Relaxed structures: FePd2Ni6

Films of FePd2Ni6 with (010) faces were cut to different thicknesses. Each has the bulk's composition, and bare surfaces. Indices refer to the conventional cell of the ordered crystal (C2/m). The in-plane lattice was held at the bulk's, and all atoms relaxed.

FePd2Ni6 (C2/m), spin-polarized, relaxed in r2SCAN:
{"group": "C2/m", "cell": {"a": 10.871, "b": 3.575, "c": 5.737, "beta": 108.41}, "sites": [["Fe", "2a", 0, 0, 0], ["Ni", "4i", 0.1203, 0, 0.6827], ["Ni", "4i", 0.1695, 0.5, 0.9989], ["Ni", "4i", 0.2254, 0, 0.3254], ["Pd", "4i", 0.0575, 0.5, 0.3304]]}

The (010) surface of FePd2Ni6 (C2/m), 3.6 Å film, spin-polarized, relaxed in r2SCAN:
18
Lattice="10.5695 0.0211 0 -1.2622 5.5972 0 0 0 14.7816" pbc="T T F"
Pd 9.574 1.48 6.142
Pd -0.267 4.138 6.142
Ni 1.748 1.036 6.482
Ni 7.559 4.582 6.482
Ni 7.02 2.152 6.679
Ni 2.287 3.466 6.679
Fe 4.654 2.809 6.83
Ni 4.121 0.346 6.863
Ni 5.186 5.272 6.863
Ni 0.533 2.463 7.919
Ni 8.775 3.155 7.919
Fe 0 0 7.951
Ni 8.203 0.678 8.103
Ni 1.104 4.941 8.103
Ni 2.906 1.773 8.3
Ni 6.401 3.846 8.3
Pd 5.649 1.35 8.64
Pd 3.658 4.268 8.64

The (010) surface of FePd2Ni6 (C2/m), 3.6 Å film, spin-polarized, relaxed in PBEsol:
18
Lattice="10.4605 -0.0013 0 -1.261 5.5603 0 0 0 14.7816" pbc="T T F"
Pd 9.496 1.457 6.204
Pd -0.297 4.102 6.204
Ni 1.661 0.998 6.523
Ni 7.538 4.561 6.523
Ni 6.958 2.13 6.656
Ni 2.242 3.429 6.656
Ni 4.059 0.317 6.796
Fe 4.6 2.779 6.792
Ni 5.14 5.242 6.796
Fe 0 0 7.99
Ni 0.541 2.463 7.986
Ni 8.659 3.096 7.986
Ni 8.102 0.648 8.125
Ni 1.097 4.911 8.125
Ni 2.938 1.781 8.259
Ni 6.261 3.778 8.259
Pd 5.564 1.322 8.578
Pd 3.635 4.237 8.578

The (010) surface of FePd2Ni6 (C2/m), 5.3 Å film, spin-polarized, relaxed in r2SCAN:
27
Lattice="10.5695 0.0211 0 -1.2622 5.5972 0 0 0 16.5632" pbc="T T F"
Pd 9.607 1.47 6.411
Pd -0.3 4.148 6.411
Fe 4.654 2.809 6.462
Ni 3.917 0.308 6.558
Ni 7.141 2.199 6.609
Ni 2.166 3.419 6.609
Ni 5.391 5.31 6.558
Ni 1.585 1.041 6.654
Ni 7.722 4.577 6.654
Fe 0 0 8.282
Ni 8.082 0.552 8.282
Pd 5.569 1.288 8.282
Ni 3.116 1.88 8.282
Ni 0.605 2.558 8.282
Ni 8.702 3.06 8.282
Ni 6.191 3.738 8.282
Pd 3.738 4.33 8.282
Ni 1.225 5.066 8.282
Ni 1.585 1.041 9.909
Ni 7.722 4.577 9.909
Ni 3.917 0.308 10.005
Ni 7.141 2.199 9.954
Ni 2.166 3.419 9.954
Ni 5.391 5.31 10.005
Fe 4.654 2.809 10.101
Pd 9.607 1.47 10.152
Pd -0.3 4.148 10.152

The (010) surface of FePd2Ni6 (C2/m), 5.3 Å film, spin-polarized, relaxed in PBEsol:
27
Lattice="10.4605 -0.0013 0 -1.261 5.5603 0 0 0 16.5632" pbc="T T F"
Pd 9.517 1.455 6.429
Pd -0.317 4.104 6.429
Fe 4.6 2.779 6.498
Ni 3.908 0.319 6.561
Ni 7.071 2.203 6.615
Ni 2.128 3.356 6.615
Ni 5.291 5.24 6.561
Ni 1.573 1.001 6.655
Ni 7.627 4.558 6.655
Fe 0 0 8.282
Ni 8.003 0.582 8.282
Pd 5.513 1.264 8.282
Ni 3.062 1.848 8.282
Ni 0.586 2.498 8.282
Ni 8.613 3.061 8.282
Ni 6.138 3.711 8.282
Pd 3.686 4.295 8.282
Ni 1.197 4.977 8.282
Ni 1.573 1.001 9.909
Ni 7.071 2.203 9.948
Ni 2.128 3.356 9.948
Ni 7.627 4.558 9.909
Ni 3.908 0.319 10.002
Ni 5.291 5.24 10.002
Pd 9.517 1.455 10.135
Fe 4.6 2.779 10.065
Pd -0.317 4.104 10.135

The (010) surface of FePd2Ni6 (C2/m), 7.1 Å film, spin-polarized, relaxed in r2SCAN:
36
Lattice="10.5695 0.0211 0 -1.2622 5.5972 0 0 0 18.3447" pbc="T T F"
Pd 9.588 1.502 6.382
Pd -0.281 4.116 6.382
Fe 4.654 2.809 6.526
Ni 4.037 0.326 6.592
Ni 1.677 1.01 6.582
Ni 7.088 2.197 6.617
Ni 2.219 3.421 6.617
Ni 7.63 4.609 6.582
Ni 5.27 5.292 6.592
Fe 0 0 8.131
Ni 0.7 2.482 8.175
Ni 8.607 3.136 8.175
Ni 8.041 0.578 8.256
Ni 3.09 1.86 8.314
Ni 6.218 3.758 8.314
Ni 1.266 5.04 8.256
Pd 5.566 1.295 8.371
Pd 3.741 4.323 8.371
Ni 1.564 0.949 10.031
Pd 9.657 1.535 9.973
Pd -0.35 4.083 9.973
Ni 7.743 4.669 10.031
Ni 7.182 2.252 10.089
Ni 2.125 3.366 10.089
Ni 3.953 0.327 10.169
Fe 4.654 2.809 10.214
Ni 5.354 5.291 10.169
Ni 8.135 0.633 11.728
Ni 1.172 4.985 11.728
Fe 0 0 11.819
Ni 2.976 1.8 11.763
Ni 0.617 2.483 11.753
Ni 8.69 3.135 11.753
Ni 6.331 3.819 11.763
Pd 5.635 1.328 11.963
Pd 3.672 4.29 11.963

The (010) surface of FePd2Ni6 (C2/m), 7.1 Å film, spin-polarized, relaxed in PBEsol:
36
Lattice="10.4605 -0.0013 0 -1.261 5.5603 0 0 0 18.3447" pbc="T T F"
Pd 9.495 1.472 6.41
Pd -0.295 4.087 6.41
Fe 4.6 2.779 6.539
Ni 3.961 0.327 6.585
Ni 1.617 0.991 6.61
Ni 7.023 2.186 6.603
Ni 2.176 3.373 6.603
Ni 7.583 4.568 6.61
Ni 5.239 5.232 6.585
Fe 0 0 8.169
Ni 0.655 2.468 8.211
Ni 8.545 3.091 8.211
Ni 7.972 0.566 8.27
Pd 5.52 1.274 8.334
Ni 3.052 1.833 8.3
Ni 6.147 3.726 8.3
Pd 3.679 4.285 8.334
Ni 1.227 4.993 8.27
Ni 1.548 0.947 10.045
Pd 9.54 1.504 10.011
Pd -0.341 4.055 10.011
Ni 7.652 4.612 10.045
Ni 3.945 0.311 10.133
Ni 7.088 2.212 10.075
Ni 2.111 3.347 10.075
Ni 5.254 5.248 10.133
Fe 4.6 2.779 10.176
Ni 8.037 0.592 11.741
Ni 2.983 1.789 11.735
Ni 6.217 3.77 11.735
Ni 1.163 4.967 11.741
Fe 0 0 11.806
Ni 0.639 2.452 11.76
Ni 8.56 3.107 11.76
Pd 5.565 1.306 11.935
Pd 3.634 4.253 11.935
